Sb2GeS (I-42d)

Sb2GeS was modelled from In2GeS (I-42d) by replacing In by Sb.

How was it computed?
We optimised the atoms and lattice with plane-wave r2SCAN, keeping the symmetry. For comparison we relaxed it with the hybrid HSE06, PBEsol and the machine-learned potential PET-MAD-S 1.6.

Computing times, on virtual CPUs of a shared AMD EPYC server
Method | k-points | One run
r2SCAN | 9×9×9 | 2.6 min on 1 CPU
PBEsol | 9×9×9 | 89 s on 1 CPU
HSE06 | 9×9×9 | 68 s on 16 CPUs
PET-MAD-S 1.6 | n/a | under 1 s on 1 CPU
One run is the wall time to compute the 8-atom cell from scratch, at fixed geometry with those k-points, plus any analysis of its bands, orbitals and charges, which differs between methods.

The cell's proportions changed by 41% as it relaxed. A machine-learned potential finds that this structure, once disturbed, distorts and gains at least 193 meV per atom. The formation energy's elemental references include the S8 molecule. HSE06 tends to make a metal's bands too wide and its moments too large, so a GGA is often nearer to measurement. The density of states is a broadened average over interpolated bands, and can be 20% or more from the value at the Fermi level itself.

Where are the atoms?
The crystal is tetragonal (I-42d). Its primitive cell in extended XYZ format, in Å:
8
Lattice="-2.759 2.759 7.6605 2.759 -2.759 7.6605 2.759 2.759 -7.6605" pbc="T T T"
S 2.759 0 3.83
S 0 0 7.66
Ge 0 2.759 3.83
Ge 0 0 0
Sb 1.38 1.276 5.745
Sb 4.035 1.38 1.915
Sb 1.38 1.483 -1.915
Sb -1.276 1.38 9.576

What is known of its stability?
At 0 K, r2SCAN finds it unstable, with imaginary vibration at the zone centre (down to 158i cm⁻¹). In r2SCAN it is unstable against its elements.

What does the calculation predict?
Property | r2SCAN | HSE06 | PBEsol | PET-MAD-S 1.6
Formation energy (eV/atom) | 0.329 | 0.382 | 0.270 | 0.332
Volume per atom (Å³) | 29.16 | 28.90 | 27.92 | 30.13
Density of states at E_F (states/eV per atom) | 0.52 | 0.45 | 0.53 | n/a
Highest phonon at Γ (cm⁻¹) | 186 | n/a | 193 | 202

It has no band gap in r2SCAN. It has none in HSE06 either.